Crystal record: MgLa2Pt2Al3 (Cm)

The starting structure is a calculated one from the Open Quantum Materials Database.

How was it computed?
Structure relaxed by r2SCAN in our DFT code. Also run on that structure: the hybrid HSE06 (our DFT code). Relaxed separately: PBEsol (our DFT code) and the machine-learned potential PET-MAD-S 1.6.

Computing times, on virtual CPUs of a shared AMD EPYC server
Method | k-points | One run
r2SCAN (our DFT code) | 9×9×5 | 2.3 min on 1 CPU
r2SCAN (VASP) | 9×9×5 | not given
PBEsol (our DFT code) | 9×9×5 | 76 s on 1 CPU
MS0 (VASP) | 9×9×5 | not given
HSE06 (our DFT code) | 9×9×5 | 91 s on 8 CPUs
PET-MAD-S 1.6 | n/a | under 1 s on 1 CPU
One run is the wall time to compute the 8-atom cell from scratch, at fixed geometry with those k-points, plus any analysis of its bands, orbitals and charges, which differs between methods.

HSE06 tends to make a metal's bands too wide and its moments too large, so a GGA is often nearer to measurement. The density of states is a broadened average over interpolated bands, and can be 20% or more from the value at the Fermi level itself.

Where are the atoms?
data_MgLa2Pt2Al3
_symmetry_space_group_name_H-M 'Cm'
_symmetry_Int_Tables_number 8
_cell_length_a 11.13
_cell_length_b 4.283
_cell_length_c 7.322
_cell_angle_alpha 90
_cell_angle_beta 90.27
_cell_angle_gamma 90
loop_
_atom_site_label
_atom_site_fract_x
_atom_site_fract_y
_atom_site_fract_z
Mg1 0.4004 0 0.6859
Al1 0.3914 0 0.2956
Al2 0.7271 0 0.7987
Al3 0.7283 0 0.177
La1 0.0046 0 0.0016
La2 0.1204 0 0.4887
Pt1 0.2763 0 0.9967
Pt2 0.8382 0 0.4807

What is known of its stability?
At 0 K, PBEsol finds no imaginary vibration at the zone centre.

What does the calculation predict?
Property | r2SCAN | HSE06 | PBEsol | PET-MAD-S 1.6
Formation energy (eV/atom) | −0.929 | n/a | −0.842 | −0.962
Volume per atom (Å³) | 21.81 | n/a | 20.86 | 21.78
Bulk modulus (GPa) | n/a | n/a | 78 | 78
Density of states at E_F (states/eV per atom) | 0.70 | 0.61 | 0.66 | n/a
Shear modulus (GPa) | n/a | n/a | 32 | 31
Debye temperature from elasticity (K) | n/a | n/a | 245 | 245
Highest phonon at Γ (cm⁻¹) | n/a | n/a | 317 | 310

It has no band gap in r2SCAN. It has none in HSE06 either.